Relaxed structures: Hg2SeTe

In Hg2SeTe, one Te atom in 9 (site 1 of 3) was replaced by P, Br or I. All runs used one cell of 36 atoms, in which the atoms and the lattice relaxed.

Hg2SeTe (P3m1), relaxed in r2SCAN (VASP):
{"group": "P3m1", "cell": {"a": 4.517, "c": 22.134}, "sites": [["Hg", "1a", 0, 0, 0.0006], ["Hg", "1a", 0, 0, 0.492], ["Hg", "1b", "1/3", "2/3", 0.1776], ["Hg", "1b", "1/3", "2/3", 0.6676], ["Hg", "1c", "2/3", "1/3", 0.3356], ["Hg", "1c", "2/3", "1/3", 0.8253], ["Se", "1a", 0, 0, 0.3713], ["Se", "1c", "2/3", "1/3", 0.2139], ["Se", "1c", "2/3", "1/3", 0.7048], ["Te", "1a", 0, 0, 0.8731], ["Te", "1b", "1/3", "2/3", 0.0486], ["Te", "1b", "1/3", "2/3", 0.5394]]}

Hg2SeTe (P3m1), relaxed in PBEsol (Quantum ESPRESSO):
{"group": "P3m1", "cell": {"a": 4.478, "c": 21.971}, "sites": [["Hg", "1a", 0, 0, 0.0006], ["Hg", "1a", 0, 0, 0.4915], ["Hg", "1b", "1/3", "2/3", 0.3356], ["Hg", "1b", "1/3", "2/3", 0.8247], ["Hg", "1c", "2/3", "1/3", 0.178], ["Hg", "1c", "2/3", "1/3", 0.668], ["Se", "1a", 0, 0, 0.3712], ["Se", "1b", "1/3", "2/3", 0.214], ["Se", "1b", "1/3", "2/3", 0.7046], ["Te", "1a", 0, 0, 0.8733], ["Te", "1c", "2/3", "1/3", 0.049], ["Te", "1c", "2/3", "1/3", 0.5396]]}

Hg2SeTe (P3m1), relaxed in N12 (VASP):
{"group": "P3m1", "cell": {"a": 4.512, "c": 22.105}, "sites": [["Hg", "1a", 0, 0, 0.0004], ["Hg", "1a", 0, 0, 0.4926], ["Hg", "1b", "1/3", "2/3", 0.1768], ["Hg", "1b", "1/3", "2/3", 0.6675], ["Hg", "1c", "2/3", "1/3", 0.3354], ["Hg", "1c", "2/3", "1/3", 0.8257], ["Se", "1a", 0, 0, 0.372], ["Se", "1c", "2/3", "1/3", 0.2138], ["Se", "1c", "2/3", "1/3", 0.7053], ["Te", "1a", 0, 0, 0.873], ["Te", "1b", "1/3", "2/3", 0.048], ["Te", "1b", "1/3", "2/3", 0.5395]]}

Hg2SeTe (P3m1), relaxed in WC (SIESTA):
{"group": "P3m1", "cell": {"a": 4.443, "c": 21.763}, "sites": [["Hg", "1a", 0, 0, 0.001], ["Hg", "1a", 0, 0, 0.4924], ["Hg", "1b", "1/3", "2/3", 0.1773], ["Hg", "1b", "1/3", "2/3", 0.6679], ["Hg", "1c", "2/3", "1/3", 0.3352], ["Hg", "1c", "2/3", "1/3", 0.8257], ["Se", "1a", 0, 0, 0.3714], ["Se", "1c", "2/3", "1/3", 0.2131], ["Se", "1c", "2/3", "1/3", 0.7048], ["Te", "1a", 0, 0, 0.8734], ["Te", "1b", "1/3", "2/3", 0.0483], ["Te", "1b", "1/3", "2/3", 0.5395]]}

P substituting for Te (site 1 of 3) in Hg2SeTe (P3m1), 1 in 9, relaxed in r2SCAN (VASP):
{"group": "P31m", "cell": {"a": 7.76, "c": 21.998}, "sites": [["Hg", "1a", 0, 0, 0.0174], ["Hg", "1a", 0, 0, 0.5075], ["Hg", "2b", "1/3", "2/3", 0.0024], ["Hg", "2b", "1/3", "2/3", 0.5073], ["Hg", "3c", 0, 0.2991, 0.1662], ["Hg", "3c", 0, 0.3336, 0.6663], ["Hg", "3c", 0, 0.6672, 0.8268], ["Hg", "3c", 0, 0.6704, 0.3267], ["P", "1a", 0, 0, 0.1291], ["Se", "1a", 0, 0, 0.6283], ["Se", "2b", "1/3", "2/3", 0.6281], ["Se", "3c", 0, 0.3341, 0.7877], ["Se", "3c", 0, 0.3348, 0.2907], ["Te", "2b", "1/3", "2/3", 0.1299], ["Te", "3c", 0, 0.6666, 0.4578], ["Te", "3c", 0, 0.6752, 0.9552]]}

P substituting for Te (site 1 of 3) in Hg2SeTe (P3m1), 1 in 9, relaxed in PBEsol (Quantum ESPRESSO):
{"group": "P31m", "cell": {"a": 7.691, "c": 21.835}, "sites": [["Hg", "1a", 0, 0, 0.0177], ["Hg", "1a", 0, 0, 0.508], ["Hg", "2b", "1/3", "2/3", 0.002], ["Hg", "2b", "1/3", "2/3", 0.5079], ["Hg", "3c", 0, 0.2999, 0.1668], ["Hg", "3c", 0, 0.3336, 0.6663], ["Hg", "3c", 0, 0.6673, 0.8263], ["Hg", "3c", 0, 0.6697, 0.3266], ["P", "1a", 0, 0, 0.1294], ["Se", "1a", 0, 0, 0.6285], ["Se", "2b", "1/3", "2/3", 0.6283], ["Se", "3c", 0, 0.3342, 0.7877], ["Se", "3c", 0, 0.3347, 0.2906], ["Te", "2b", "1/3", "2/3", 0.1297], ["Te", "3c", 0, 0.6666, 0.4574], ["Te", "3c", 0, 0.6764, 0.955]]}

P substituting for Te (site 1 of 3) in Hg2SeTe (P3m1), 1 in 9, relaxed in N12 (VASP):
{"group": "P31m", "cell": {"a": 7.746, "c": 21.969}, "sites": [["Hg", "1a", 0, 0, 0.4929], ["Hg", "1a", 0, 0, 0.9824], ["Hg", "2b", "1/3", "2/3", 0.4929], ["Hg", "2b", "1/3", "2/3", 0.9984], ["Hg", "3c", 0, 0.3308, 0.6724], ["Hg", "3c", 0, 0.3324, 0.1731], ["Hg", "3c", 0, 0.6664, 0.3339], ["Hg", "3c", 0, 0.6995, 0.8336], ["P", "1a", 0, 0, 0.8706], ["Se", "1a", 0, 0, 0.3721], ["Se", "2b", "1/3", "2/3", 0.3722], ["Se", "3c", 0, 0.6656, 0.2124], ["Se", "3c", 0, 0.666, 0.7091], ["Te", "2b", "1/3", "2/3", 0.8708], ["Te", "3c", 0, 0.3242, 0.0447], ["Te", "3c", 0, 0.3334, 0.5419]]}

P substituting for Te (site 1 of 3) in Hg2SeTe (P3m1), 1 in 9, relaxed in WC (SIESTA):
{"group": "P31m", "cell": {"a": 7.642, "c": 21.582}, "sites": [["Hg", "1a", 0, 0, 0.0159], ["Hg", "1a", 0, 0, 0.5058], ["Hg", "2b", "1/3", "2/3", 0.0022], ["Hg", "2b", "1/3", "2/3", 0.5059], ["Hg", "3c", 0, 0.2998, 0.1678], ["Hg", "3c", 0, 0.3334, 0.6658], ["Hg", "3c", 0, 0.6679, 0.327], ["Hg", "3c", 0, 0.6683, 0.8265], ["P", "1a", 0, 0, 0.1288], ["Se", "1a", 0, 0, 0.6278], ["Se", "2b", "1/3", "2/3", 0.6277], ["Se", "3c", 0, 0.3341, 0.2913], ["Se", "3c", 0, 0.3345, 0.7883], ["Te", "2b", "1/3", "2/3", 0.1305], ["Te", "3c", 0, 0.6665, 0.4574], ["Te", "3c", 0, 0.6749, 0.9556]]}

Br substituting for Te (site 1 of 3) in Hg2SeTe (P3m1), 1 in 9, relaxed in r2SCAN (VASP):
{"group": "P31m", "cell": {"a": 7.86, "c": 22.106}, "sites": [["Br", "1a", 0, 0, 0.8725], ["Hg", "1a", 0, 0, 0.0062], ["Hg", "1a", 0, 0, 0.4908], ["Hg", "2b", "1/3", "2/3", 0.0072], ["Hg", "2b", "1/3", "2/3", 0.49], ["Hg", "3c", 0, 0.3313, 0.1826], ["Hg", "3c", 0, 0.3473, 0.6657], ["Hg", "3c", 0, 0.6325, 0.8196], ["Hg", "3c", 0, 0.6669, 0.3371], ["Se", "1a", 0, 0, 0.3698], ["Se", "2b", "1/3", "2/3", 0.3692], ["Se", "3c", 0, 0.6653, 0.2129], ["Se", "3c", 0, 0.6763, 0.703], ["Te", "2b", "1/3", "2/3", 0.8768], ["Te", "3c", 0, 0.3323, 0.0495], ["Te", "3c", 0, 0.3338, 0.5377]]}

Br substituting for Te (site 1 of 3) in Hg2SeTe (P3m1), 1 in 9, relaxed in PBEsol (Quantum ESPRESSO):
{"group": "P31m", "cell": {"a": 7.785, "c": 21.926}, "sites": [["Br", "1a", 0, 0, 0.8726], ["Hg", "1a", 0, 0, 0.0045], ["Hg", "1a", 0, 0, 0.4905], ["Hg", "2b", "1/3", "2/3", 0.0064], ["Hg", "2b", "1/3", "2/3", 0.4897], ["Hg", "3c", 0, 0.3314, 0.1822], ["Hg", "3c", 0, 0.3455, 0.6664], ["Hg", "3c", 0, 0.6385, 0.82], ["Hg", "3c", 0, 0.667, 0.3368], ["Se", "1a", 0, 0, 0.3698], ["Se", "2b", "1/3", "2/3", 0.3692], ["Se", "3c", 0, 0.6653, 0.2129], ["Se", "3c", 0, 0.6758, 0.7029], ["Te", "2b", "1/3", "2/3", 0.8769], ["Te", "3c", 0, 0.3321, 0.0499], ["Te", "3c", 0, 0.3339, 0.5381]]}

Br substituting for Te (site 1 of 3) in Hg2SeTe (P3m1), 1 in 9, relaxed in N12 (VASP):
{"group": "P31m", "cell": {"a": 7.846, "c": 22.125}, "sites": [["Br", "1a", 0, 0, 0.8732], ["Hg", "1a", 0, 0, 0.0105], ["Hg", "1a", 0, 0, 0.493], ["Hg", "2b", "1/3", "2/3", 0.0047], ["Hg", "2b", "1/3", "2/3", 0.4897], ["Hg", "3c", 0, 0.3331, 0.1813], ["Hg", "3c", 0, 0.3436, 0.6658], ["Hg", "3c", 0, 0.6381, 0.8202], ["Hg", "3c", 0, 0.6684, 0.3366], ["Se", "1a", 0, 0, 0.3716], ["Se", "2b", "1/3", "2/3", 0.3694], ["Se", "3c", 0, 0.6665, 0.2129], ["Se", "3c", 0, 0.674, 0.7034], ["Te", "2b", "1/3", "2/3", 0.8757], ["Te", "3c", 0, 0.335, 0.5382], ["Te", "3c", 0, 0.3355, 0.0491]]}

Br substituting for Te (site 1 of 3) in Hg2SeTe (P3m1), 1 in 9, relaxed in WC (SIESTA):
{"group": "P31m", "cell": {"a": 7.732, "c": 21.605}, "sites": [["Br", "1a", 0, 0, 0.1273], ["Hg", "1a", 0, 0, 0.508], ["Hg", "1a", 0, 0, 0.9918], ["Hg", "2b", "1/3", "2/3", 0.5091], ["Hg", "2b", "1/3", "2/3", 0.9966], ["Hg", "3c", 0, 0.3329, 0.6637], ["Hg", "3c", 0, 0.3417, 0.176], ["Hg", "3c", 0, 0.6615, 0.3325], ["Hg", "3c", 0, 0.6663, 0.8189], ["Se", "1a", 0, 0, 0.6303], ["Se", "2b", "1/3", "2/3", 0.6311], ["Se", "3c", 0, 0.3279, 0.2964], ["Se", "3c", 0, 0.3332, 0.7883], ["Te", "2b", "1/3", "2/3", 0.1258], ["Te", "3c", 0, 0.6647, 0.9516], ["Te", "3c", 0, 0.6658, 0.4617]]}

I substituting for Te (site 1 of 3) in Hg2SeTe (P3m1), 1 in 9, relaxed in r2SCAN (VASP):
{"group": "P31m", "cell": {"a": 7.874, "c": 22.179}, "sites": [["Hg", "1a", 0, 0, 0.5097], ["Hg", "1a", 0, 0, 0.9837], ["Hg", "2b", "1/3", "2/3", 0.5102], ["Hg", "2b", "1/3", "2/3", 0.9948], ["Hg", "3c", 0, 0.3331, 0.6625], ["Hg", "3c", 0, 0.3715, 0.1823], ["Hg", "3c", 0, 0.6563, 0.3355], ["Hg", "3c", 0, 0.6653, 0.8162], ["I", "1a", 0, 0, 0.126], ["Se", "1a", 0, 0, 0.6303], ["Se", "2b", "1/3", "2/3", 0.6307], ["Se", "3c", 0, 0.3267, 0.2985], ["Se", "3c", 0, 0.3325, 0.7863], ["Te", "2b", "1/3", "2/3", 0.1246], ["Te", "3c", 0, 0.662, 0.9489], ["Te", "3c", 0, 0.6666, 0.4631]]}

I substituting for Te (site 1 of 3) in Hg2SeTe (P3m1), 1 in 9, relaxed in PBEsol (Quantum ESPRESSO):
{"group": "P31m", "cell": {"a": 7.799, "c": 21.995}, "sites": [["Hg", "1a", 0, 0, 0.0136], ["Hg", "1a", 0, 0, 0.49], ["Hg", "2b", "1/3", "2/3", 0.0046], ["Hg", "2b", "1/3", "2/3", 0.4895], ["Hg", "3c", 0, 0.3338, 0.1834], ["Hg", "3c", 0, 0.3423, 0.6653], ["Hg", "3c", 0, 0.6349, 0.8183], ["Hg", "3c", 0, 0.6669, 0.3372], ["I", "1a", 0, 0, 0.8743], ["Se", "1a", 0, 0, 0.3697], ["Se", "2b", "1/3", "2/3", 0.3693], ["Se", "3c", 0, 0.667, 0.2137], ["Se", "3c", 0, 0.673, 0.7015], ["Te", "2b", "1/3", "2/3", 0.8757], ["Te", "3c", 0, 0.3335, 0.5374], ["Te", "3c", 0, 0.3375, 0.0513]]}

I substituting for Te (site 1 of 3) in Hg2SeTe (P3m1), 1 in 9, relaxed in N12 (VASP):
{"group": "P31m", "cell": {"a": 7.86, "c": 22.18}, "sites": [["Hg", "1a", 0, 0, 0.5094], ["Hg", "1a", 0, 0, 0.9835], ["Hg", "2b", "1/3", "2/3", 0.5098], ["Hg", "2b", "1/3", "2/3", 0.9954], ["Hg", "3c", 0, 0.3331, 0.6631], ["Hg", "3c", 0, 0.368, 0.1816], ["Hg", "3c", 0, 0.6596, 0.3354], ["Hg", "3c", 0, 0.6653, 0.8172], ["I", "1a", 0, 0, 0.1258], ["Se", "1a", 0, 0, 0.6298], ["Se", "2b", "1/3", "2/3", 0.6301], ["Se", "3c", 0, 0.329, 0.2981], ["Se", "3c", 0, 0.3325, 0.7864], ["Te", "2b", "1/3", "2/3", 0.1248], ["Te", "3c", 0, 0.6617, 0.9492], ["Te", "3c", 0, 0.6666, 0.4627]]}

I substituting for Te (site 1 of 3) in Hg2SeTe (P3m1), 1 in 9, relaxed in WC (SIESTA):
{"group": "P31m", "cell": {"a": 7.739, "c": 21.752}, "sites": [["Hg", "1a", 0, 0, 0.0135], ["Hg", "1a", 0, 0, 0.4904], ["Hg", "2b", "1/3", "2/3", 0.0048], ["Hg", "2b", "1/3", "2/3", 0.4901], ["Hg", "3c", 0, 0.3339, 0.1825], ["Hg", "3c", 0, 0.3373, 0.6652], ["Hg", "3c", 0, 0.6445, 0.821], ["Hg", "3c", 0, 0.6667, 0.3365], ["I", "1a", 0, 0, 0.8743], ["Se", "1a", 0, 0, 0.3692], ["Se", "2b", "1/3", "2/3", 0.3689], ["Se", "3c", 0, 0.6671, 0.2126], ["Se", "3c", 0, 0.6703, 0.7025], ["Te", "2b", "1/3", "2/3", 0.8759], ["Te", "3c", 0, 0.3336, 0.537], ["Te", "3c", 0, 0.3373, 0.0505]]}
